Relaxed structures: B4N3P

In B4N3P, one N atom in 12 (site 2 of 3) was replaced by C, O or Si. All runs used one cell of 32 atoms, in which the atoms and the lattice relaxed.

B4N3P (Cm), relaxed in PBE (VASP):
{"group": "Cm", "cell": {"a": 9.114, "b": 2.734, "c": 4.794, "beta": 100.22}, "sites": [["B", "2a", 0.2444, 0, 0.7507], ["B", "2a", 0.272, 0.5, 0.2596], ["B", "2a", 0.4851, 0.5, 0.9566], ["B", "2a", 0.4963, 0, 0.5313], ["N", "2a", 0.061, 0, 0.6887], ["N", "2a", 0.3082, 0.5, 0.9242], ["N", "2a", 0.3201, 0, 0.452], ["P", "2a", 0.0631, 0.5, 0.1869]]}

B4N3P (Cm), relaxed in r2SCAN+D3(BJ) (GPAW):
{"group": "Cm", "cell": {"a": 9.063, "b": 2.72, "c": 4.766, "beta": 100.28}, "sites": [["B", "2a", 0.2444, 0, 0.7508], ["B", "2a", 0.2719, 0.5, 0.2599], ["B", "2a", 0.4852, 0.5, 0.9566], ["B", "2a", 0.4963, 0, 0.5311], ["N", "2a", 0.061, 0, 0.6887], ["N", "2a", 0.3082, 0.5, 0.9241], ["N", "2a", 0.3202, 0, 0.4522], ["P", "2a", 0.063, 0.5, 0.1866]]}

C substituting for N (site 2 of 3) in B4N3P (Cm), 1 in 12, relaxed in PBE (VASP):
32
Lattice="4.5841 -4.0313 0.0042 3.7548 1.3435 4.7763 -0.829 -5.3749 4.7724" pbc="T T T"
B 4.688 -4.033 0.265
B 2.139 -1.332 1.171
N 3.752 -4.031 1.5
B 4.244 -2.689 2.247
B 4.24 -5.375 2.25
N 1.198 -4.016 2.604
N 5.775 -2.687 2.644
N 1.187 -1.35 2.635
B 1.453 -5.374 3.536
B 6.052 -4.039 3.523
B 1.461 -2.682 3.526
P 3.303 -5.381 3.857
P 3.313 -2.685 3.864
P 3.314 0.008 3.858
B 3.881 -6.723 5.021
B 3.877 -4.036 5.017
B 3.878 -1.339 5.018
N 5.448 -6.701 5.139
C 0.869 -5.375 5.113
N 5.444 -4.033 5.145
N 5.445 -1.359 5.141
B 1.31 -4.045 5.944
B 5.88 -5.377 5.967
B 5.879 -2.682 5.976
N 2.966 -6.732 6.264
N 2.967 -4.019 6.262
N 2.947 -1.34 6.257
B 3.419 -5.376 7.009
B 3.419 -2.687 7.015
N 4.953 -5.384 7.374
B 5.22 -6.718 8.297
P 7.066 -6.724 8.639

O substituting for N (site 2 of 3) in B4N3P (Cm), 1 in 12, spin-polarized, relaxed in PBE (VASP):
32
Lattice="4.5135 -4.0961 -0.0218 3.6708 1.3654 4.8113 -0.8415 -5.4602 4.8319" pbc="T T T"
B 4.632 -4.092 0.255
B 2.088 -1.385 1.308
N 3.698 -4.09 1.501
B 4.139 -5.471 2.273
B 4.142 -2.723 2.272
N 1.187 -4.078 2.502
N 5.675 -2.693 2.672
N 1.165 -1.398 2.69
B 5.961 -4.087 3.585
B 1.424 -2.757 3.554
P 3.191 -5.47 3.904
P 3.253 -2.73 3.921
P 3.32 0.028 3.924
B 3.729 -6.825 5.023
B 3.734 -4.107 5.004
B 3.769 -1.359 5.018
N 5.334 -4.104 5.127
N 5.319 -6.869 5.158
N 5.35 -1.317 5.16
O 0.763 -5.458 5.575
B 5.771 -5.488 5.952
B 5.774 -2.701 5.965
B 1.24 -4.078 6.132
N 2.84 -6.827 6.334
N 2.842 -4.099 6.317
N 2.857 -1.364 6.301
B 3.318 -2.718 7.048
B 3.322 -5.468 7.062
N 4.868 -5.484 7.317
B 5.17 -4.097 7.971
B 5.133 -6.806 8.368
P 6.989 -6.844 8.727

Si substituting for N (site 2 of 3) in B4N3P (Cm), 1 in 12, relaxed in PBE (VASP):
32
Lattice="4.6292 -4.1102 0.0047 3.7932 1.3709 4.8587 -0.8403 -5.4842 4.8571" pbc="T T T"
B 4.449 -4.112 0.277
B 2.228 -1.54 1.304
N 3.71 -4.121 1.586
B 4.287 -5.503 2.306
B 4.314 -2.749 2.324
N 1.22 -4.074 2.583
N 5.859 -2.718 2.722
N 1.202 -1.417 2.7
B 1.521 -5.478 3.329
B 6.126 -4.149 3.584
B 1.488 -2.735 3.591
P 3.327 -5.493 3.927
P 3.345 -0.011 3.932
P 3.356 -2.739 3.952
B 3.911 -6.856 5.126
Si 0.868 -5.486 5.143
B 3.902 -4.112 5.105
B 3.923 -1.371 5.113
N 5.5 -6.784 5.229
N 5.487 -4.121 5.215
N 5.502 -1.432 5.243
B 5.921 -5.471 6.032
B 5.908 -2.737 6.085
B 1.393 -3.95 6.158
N 3.032 -6.915 6.417
N 3.028 -4.049 6.404
N 2.985 -1.359 6.369
B 3.462 -5.476 7.137
B 3.476 -2.719 7.151
N 5.011 -5.492 7.405
B 5.283 -6.832 8.424
P 7.128 -6.83 8.801

Si substituting for N (site 2 of 3) in B4N3P (Cm), 1 in 12, relaxed in r2SCAN+D3(BJ) (GPAW):
32
Lattice="4.6049 -4.0879 0.0034 3.772 1.3634 4.8308 -0.8374 -5.4547 4.8306" pbc="T T T"
B 4.426 -4.09 0.275
B 2.215 -1.531 1.291
N 3.69 -4.099 1.576
B 4.263 -5.474 2.294
B 4.29 -2.733 2.311
N 1.213 -4.051 2.568
N 5.826 -2.704 2.706
N 1.193 -1.41 2.684
B 1.512 -5.448 3.313
B 6.094 -4.128 3.56
B 1.481 -2.718 3.568
P 3.309 -5.463 3.905
P 3.337 -2.725 3.93
P 3.325 -0.011 3.91
B 3.888 -6.818 5.098
Si 0.861 -5.457 5.114
B 3.881 -4.089 5.078
B 3.9 -1.364 5.085
N 5.47 -6.745 5.198
N 5.457 -4.099 5.186
N 5.471 -1.427 5.213
B 5.887 -5.441 5.996
B 5.875 -2.722 6.049
B 1.385 -3.93 6.119
N 2.968 -1.352 6.334
N 3.016 -6.878 6.382
N 3.013 -4.027 6.368
B 3.443 -5.447 7.099
B 3.456 -2.705 7.112
N 4.982 -5.463 7.362
B 5.254 -6.798 8.373
P 7.087 -6.793 8.752
